LiAg7O4 (C2/m)

The starting structure is that of Ag2O (Pn-3m), with 1/8 of the Ag replaced by Li in one ordered arrangement.

We optimised the atoms and lattice with plane-wave PBEsol in VASP, keeping the symmetry. We then ran the hybrid PBE0@PBE (GPAW) and mBJ (VASP) on the result. For comparison we relaxed it with the machine-learned potential SevenNet-l3i5+D3(BJ).

Computing times, on virtual CPUs of a shared server
Method | k-points | One run
PBEsol (VASP) | 5×5×3 | not given
mBJ (VASP) | 5×5×3 | not given
PBE0@PBE (GPAW) | 3×3×2 | 4.1 min on 6 CPUs
SevenNet-l3i5+D3(BJ) | n/a | under 1 s on 1 CPU
One run is the wall time to compute the 12-atom cell from scratch, at fixed geometry with those k-points, plus any analysis of its bands, orbitals and charges, which differs between methods.

The crystal is monoclinic (C2/m). Its primitive cell in POSCAR format:
LiAg7O4
1.0
0.0447 -3.3973 3.1915
0.0447 3.3973 3.1915
-9.1342 0 -0.003
Li O Ag
1 4 7
Direct
0 0 0.5
0.7765 0.7765 0.6135
0.2478 0.2478 0.8602
0.7522 0.7522 0.1398
0.2235 0.2235 0.3865
0 0 0
0.522 0.0048 0.7453
0.0048 0.522 0.7453
0.5 0.5 0
0.478 0.9952 0.2547
0.9952 0.478 0.2547
0.5 0.5 0.5

At 0 K, PBEsol finds it unstable, with imaginary vibration at the zone centre (down to 47i cm⁻¹).

Band gap (eV): PBEsol gives 0.51, PBE0@PBE gives 2.16, mBJ gives 0.95
Formation energy (eV/atom): PBEsol gives −0.305, SevenNet-l3i5+D3(BJ) gives −0.242
Volume per atom (Å³): PBEsol gives 16.51, SevenNet-l3i5+D3(BJ) gives 17.19
Harmonic-mean electron mass (m_e): PBEsol gives 1.449, mBJ gives 0.855
Harmonic-mean hole mass (m_e): PBEsol gives 0.45, mBJ gives 0.69
Highest TO phonon at Γ (cm⁻¹): PBEsol gives 811, SevenNet-l3i5+D3(BJ) gives 887

In PBEsol the gap is direct; the valence edge is mainly Ag d and O p.